Trigonal Ni3Ga2Ge from first principles

This crystal was built from Ni3Ga2Al (P-3m1) by replacing Al by Ge.

Method
r2SCAN: meta-GGA DFT (our DFT code), gave the structure
PBEsol: plane-wave DFT (our DFT code), relaxed for itself

Computing times, on virtual CPUs of a shared AMD EPYC server
Method | k-points | One run
r2SCAN (our DFT code) | 11×11×8 | 56 s on 1 CPU
PBEsol (our DFT code) | 11×11×8 | 35 s on 1 CPU
One run is the wall time to compute the 6-atom cell from scratch, at fixed geometry with those k-points, plus any analysis of its bands, orbitals and charges, which differs between methods.

The properties listed below are for a state with no moment on Ni. The plasma energy is the unscreened one, from the bands' slopes on the Fermi surface, which was sampled on a fine grid of its own, and not on the k-mesh. It is not the plasmon's energy, which is shifted by transitions between bands. Among metals that have been measured, Drude fits to optical data mostly come within 10% of such values for simple and noble metals. They are up to about 40% lower for transition metals and their compounds, and lower still for strongly correlated ones. The mean over directions is a root mean square. The product ρλ of resistivity and mean free path follows from the Fermi surface alone, which was sampled on a fine grid of its own, and not on the k-mesh. It assumes one mean free path λ for all electrons, and gives neither ρ nor λ by itself. The smaller it is, the less resistivity a thin film's or wire's surfaces add. As a guide to real films it is rough: among metals that have been measured, fits to resistivity against thickness match it for some, and are larger for most, at times tenfold. The mean over directions is a harmonic one.

Structure
The crystal is trigonal (P-3m1). Its primitive cell in extended XYZ format, in Å:
6
Lattice="4.0869 0 0 -2.0434 3.5394 0 0 0 5.0093" pbc="T T T"
Ge 0 0 2.505
Ni 0 0 0
Ni 0 2.36 1.737
Ni 2.043 1.18 3.273
Ga 0 2.36 4.235
Ga 2.043 1.18 0.774

Stability
At 0 K, PBEsol in the program VASP finds no imaginary vibration at the zone centre, though the machine-learned potential SevenNet-0 finds almost no stiffness against one strain.

Properties
Method | Formation energy (eV/atom) | Volume per atom (Å³) | Drude plasma energy (mean over directions), in eV | Resistivity times mean free path, ρλ (mean over directions), in 10⁻¹⁶ Ω m²
r2SCAN | −0.240 | 12.08 | 6.24 | 9.56
PBEsol | −0.325 | 12.03 | 6.07 | 9.42

It has no band gap in r2SCAN.